Relaxed structures: MgCdZn4S6

In MgCdZn4S6, every S atom was replaced by O, Se or Te. Each began in the structure of MgCdZn4S6, and the atoms and the lattice relaxed within its symmetry.

MgCdZn4S6 (Cm), relaxed in HSE06 (VASP):
{"group": "Cm", "cell": {"a": 6.794, "b": 11.769, "c": 6.385, "beta": 90.04}, "sites": [["Cd", "2a", 0.1696, 0, 0.0002], ["Mg", "2a", 0.3279, 0.5, 0.499], ["S", "2a", 0.1767, 0, 0.3994], ["S", "2a", 0.3123, 0.5, 0.8823], ["S", "4b", 0.162, 0.3281, 0.3708], ["S", "4b", 0.3433, 0.1771, 0.8693], ["Zn", "4b", 0.1648, 0.3317, 0.0017], ["Zn", "4b", 0.3367, 0.1696, 0.5]]}

MgCdZn4S6 (Cm), relaxed in r2SCAN (VASP):
{"group": "Cm", "cell": {"a": 6.762, "b": 11.707, "c": 6.357, "beta": 90.03}, "sites": [["Cd", "2a", 0.33, 0.5, 0.0001], ["Mg", "2a", 0.1726, 0, 0.501], ["S", "2a", 0.1895, 0, 0.1168], ["S", "2a", 0.3222, 0.5, 0.5992], ["S", "4b", 0.1557, 0.322, 0.1316], ["S", "4b", 0.3386, 0.1727, 0.6298], ["Zn", "4b", 0.163, 0.3305, 0.5], ["Zn", "4b", 0.3355, 0.1686, 0.9979]]}

MgCdZn4O6 (Cm), relaxed in HSE06 (VASP):
{"group": "Cm", "cell": {"a": 5.749, "b": 9.959, "c": 5.304, "beta": 90.06}, "sites": [["Cd", "2a", 0.1675, 0, 0.9944], ["Mg", "2a", 0.3253, 0.5, 0.4994], ["O", "2a", 0.1638, 0, 0.4154], ["O", "2a", 0.3055, 0.5, 0.8695], ["O", "4b", 0.1674, 0.3346, 0.376], ["O", "4b", 0.3477, 0.1809, 0.8706], ["Zn", "4b", 0.167, 0.3335, 0.0001], ["Zn", "4b", 0.3368, 0.1706, 0.4961]]}

MgCdZn4O6 (Cm), relaxed in r2SCAN (VASP):
{"group": "Cm", "cell": {"a": 5.729, "b": 9.923, "c": 5.291, "beta": 90.13}, "sites": [["Cd", "2a", 0.1683, 0, 0.9939], ["Mg", "2a", 0.325, 0.5, 0.5001], ["O", "2a", 0.164, 0, 0.4175], ["O", "2a", 0.3033, 0.5, 0.8699], ["O", "4b", 0.1671, 0.3345, 0.376], ["O", "4b", 0.3487, 0.1821, 0.8689], ["Zn", "4b", 0.1669, 0.3333, 0.0016], ["Zn", "4b", 0.337, 0.1709, 0.495]]}

MgCdZn4Se6 (Cm), relaxed in PBEsol (VASP):
{"group": "Cm", "cell": {"a": 7.061, "b": 12.228, "c": 6.657, "beta": 90.04}, "sites": [["Cd", "2a", 0.33, 0.5, 0.9987], ["Mg", "2a", 0.1717, 0, 0.501], ["Se", "2a", 0.187, 0, 0.1147], ["Se", "2a", 0.3201, 0.5, 0.6027], ["Se", "4b", 0.1574, 0.3235, 0.1314], ["Se", "4b", 0.3393, 0.1734, 0.6303], ["Zn", "4b", 0.1631, 0.3305, 0.4996], ["Zn", "4b", 0.3357, 0.1688, 0.998]]}

MgCdZn4Se6 (Cm), relaxed in r2SCAN (VASP):
{"group": "Cm", "cell": {"a": 7.092, "b": 12.289, "c": 6.69, "beta": 90.04}, "sites": [["Cd", "2a", 0.17, 0, 0.0013], ["Mg", "2a", 0.328, 0.5, 0.4998], ["Se", "2a", 0.1781, 0, 0.3985], ["Se", "2a", 0.3124, 0.5, 0.8836], ["Se", "4b", 0.1615, 0.3275, 0.37], ["Se", "4b", 0.343, 0.1769, 0.8686], ["Zn", "4b", 0.1645, 0.3314, 0.0021], ["Zn", "4b", 0.3367, 0.1696, 0.5]]}

MgCdZn4Te6 (Cm), relaxed in HSE06 (VASP):
{"group": "Cm", "cell": {"a": 7.667, "b": 13.287, "c": 7.255, "beta": 90.02}, "sites": [["Cd", "2a", 0.1696, 0, 0.002], ["Mg", "2a", 0.3293, 0.5, 0.5002], ["Te", "2a", 0.1793, 0, 0.3929], ["Te", "2a", 0.3162, 0.5, 0.885], ["Te", "4b", 0.1613, 0.3271, 0.3699], ["Te", "4b", 0.3408, 0.1748, 0.8695], ["Zn", "4b", 0.1643, 0.3313, 0.0018], ["Zn", "4b", 0.3365, 0.1691, 0.501]]}

MgCdZn4Te6 (Cm), relaxed in PBEsol (VASP):
{"group": "Cm", "cell": {"a": 7.589, "b": 13.143, "c": 7.18, "beta": 90.03}, "sites": [["Cd", "2a", 0.3298, 0.5, 0.9982], ["Mg", "2a", 0.1708, 0, 0.5004], ["Te", "2a", 0.1846, 0, 0.1124], ["Te", "2a", 0.3179, 0.5, 0.607], ["Te", "4b", 0.1589, 0.3248, 0.1312], ["Te", "4b", 0.3401, 0.1743, 0.6309], ["Zn", "4b", 0.1634, 0.3308, 0.4987], ["Zn", "4b", 0.3362, 0.169, 0.998]]}

MgCdZn4Te6 (Cm), relaxed in r2SCAN (VASP):
{"group": "Cm", "cell": {"a": 7.643, "b": 13.233, "c": 7.232, "beta": 90.03}, "sites": [["Cd", "2a", 0.3304, 0.5, 0.9978], ["Mg", "2a", 0.1706, 0, 0.4998], ["Te", "2a", 0.1853, 0, 0.1142], ["Te", "2a", 0.3192, 0.5, 0.6059], ["Te", "4b", 0.1586, 0.3246, 0.1312], ["Te", "4b", 0.3393, 0.1734, 0.6308], ["Zn", "4b", 0.1631, 0.3303, 0.499], ["Zn", "4b", 0.3361, 0.169, 0.998]]}

MgCdZn4Se6 (Cm), held on the lattice of MgCdZn4S6, relaxed in HSE06 (VASP):
{"group": "Cm", "cell": {"a": 6.794, "b": 11.769, "c": 6.385, "beta": 90.04}, "sites": [["Cd", "2a", 0.1669, 0, 0.0002], ["Mg", "2a", 0.3295, 0.5, 0.4956], ["Se", "2a", 0.1777, 0, 0.3989], ["Se", "2a", 0.3109, 0.5, 0.8787], ["Se", "4b", 0.1634, 0.3281, 0.3716], ["Se", "4b", 0.342, 0.1768, 0.8699], ["Zn", "4b", 0.164, 0.332, 0.0033], ["Zn", "4b", 0.3381, 0.1694, 0.5007]]}

MgCdZn4Se6 (Cm), held on the lattice of MgCdZn4S6, relaxed in PBEsol (VASP):
{"group": "Cm", "cell": {"a": 6.726, "b": 11.645, "c": 6.324, "beta": 90.05}, "sites": [["Cd", "2a", 0.3353, 0.5, 0.9996], ["Mg", "2a", 0.1691, 0, 0.5066], ["Se", "2a", 0.1918, 0, 0.1212], ["Se", "2a", 0.3184, 0.5, 0.6009], ["Se", "4b", 0.1589, 0.323, 0.1301], ["Se", "4b", 0.3364, 0.1733, 0.629], ["Zn", "4b", 0.1601, 0.3306, 0.4983], ["Zn", "4b", 0.3373, 0.1682, 0.9963]]}

MgCdZn4Se6 (Cm), held on the lattice of MgCdZn4S6, relaxed in r2SCAN (VASP):
{"group": "Cm", "cell": {"a": 6.762, "b": 11.708, "c": 6.357, "beta": 90.03}, "sites": [["Cd", "2a", 0.3343, 0.5, 0], ["Mg", "2a", 0.1698, 0, 0.5043], ["Se", "2a", 0.1918, 0, 0.1211], ["Se", "2a", 0.3206, 0.5, 0.6001], ["Se", "4b", 0.1581, 0.3225, 0.1308], ["Se", "4b", 0.3359, 0.1724, 0.6288], ["Zn", "4b", 0.1605, 0.3306, 0.4994], ["Zn", "4b", 0.3372, 0.1683, 0.996]]}
